Relaxed structures: Ba3Zr2S7

In Ba3Zr2S7, every S atom was replaced by O or Te. Each began in the structure of Ba3Zr2S7, and the atoms and the lattice relaxed within its symmetry.

Ba3Zr2O7 (I4/mmm), relaxed in PBEsol (VASP):
{"group": "I4/mmm", "cell": {"a": 4.181, "c": 21.651}, "sites": [["Ba", "2a", 0, 0, 0], ["Ba", "4e", 0, 0, 0.1859], ["O", "2b", 0, 0, 0.5], ["O", "4e", 0, 0, 0.306], ["O", "8g", 0, 0.5, 0.0964], ["Zr", "4e", 0, 0, 0.4023]]}
